Relaxed structures: SnTeO4

In SnTeO4, every Sn atom was replaced by Ge or Zr. Each began in the structure of SnTeO4, and the atoms and the lattice relaxed within its symmetry.

GeTeO4 (Cmmm), held on the lattice of SnTeO4, relaxed in PBEsol (VASP):
{"group": "Cmmm", "cell": {"a": 6.957, "b": 6.973, "c": 3.3}, "sites": [["Ge", "2c", 0, 0.5, 0.5], ["O", "4h", 0.2154, 0, 0.5], ["O", "4i", 0, 0.3239, 0], ["Te", "2a", 0, 0, 0]]}
